Monoclinic LaYTl2Te3S from first principles

This crystal was built from LaYTl2S4 (P2/m) by replacing 75% of the S by Te in an ordered pattern.

Method
Our DFT code relaxed the cell in r2SCAN, with our DFT code's soft PAW datasets, plane waves to 500 eV, Gaussian smearing of 0.02 eV. That geometry also served for the hybrid HSE06 (our DFT code). A copy was also relaxed with PBEsol (our DFT code).

Computing times, on virtual CPUs of a shared AMD EPYC server
Method | k-points | One run
r2SCAN (our DFT code) | 4×6×4 | 2 min on 1 CPU
PBEsol (our DFT code) | 4×6×4 | 73 s on 1 CPU
HSE06 (our DFT code) | 2×4×2 | 71 s on 1 CPU
DSH (VASP) | 2×4×2 | not given
One run is the wall time to compute the 8-atom cell from scratch, at fixed geometry with those k-points, plus any analysis of its bands, orbitals and charges, which differs between methods. One run of DSH (VASP) leaves out the run for its permittivity.

Spin-orbit coupling is left out of the properties listed below, though the crystal holds Te and Tl. The formation energy's elemental references include the S8 molecule.

Structure
data_LaYTl2Te3S
_symmetry_space_group_name_H-M 'Pm'
_symmetry_Int_Tables_number 6
_cell_length_a 7.725
_cell_length_b 4.436
_cell_length_c 8.486
_cell_angle_alpha 90
_cell_angle_beta 106.31
_cell_angle_gamma 90
loop_
_atom_site_label
_atom_site_fract_x
_atom_site_fract_y
_atom_site_fract_z
Te1 0.2465 0 0.7198
Te2 0.7478 0 0.2674
S1 0.3013 0.5 0.3361
Te3 0.734 0.5 0.7191
Y1 0.4885 0 0.4887
La1 0.0126 0.5 0.4844
Tl1 0.9886 0 0.9775
Tl2 0.4807 0.5 0.007

Properties
Band gap (eV): r2SCAN gives 1.42, HSE06 gives 1.62, PBEsol gives 0.86
Formation energy (eV/atom): r2SCAN gives −1.398, PBEsol gives −1.149
Volume per atom (Å³): r2SCAN gives 34.89, PBEsol gives 32.92
Mean static permittivity: r2SCAN gives 20.2
Bulk modulus (GPa): PBEsol gives 29

In r2SCAN the gap is indirect; the conduction edge is mainly Y d and La d.

Stability
At 0 K, r2SCAN finds no imaginary vibration at the zone centre. Its r2SCAN energy of mixing from LaYTl2S4 and LaYTl2Te4 in the P2/m structure is +21 meV/atom.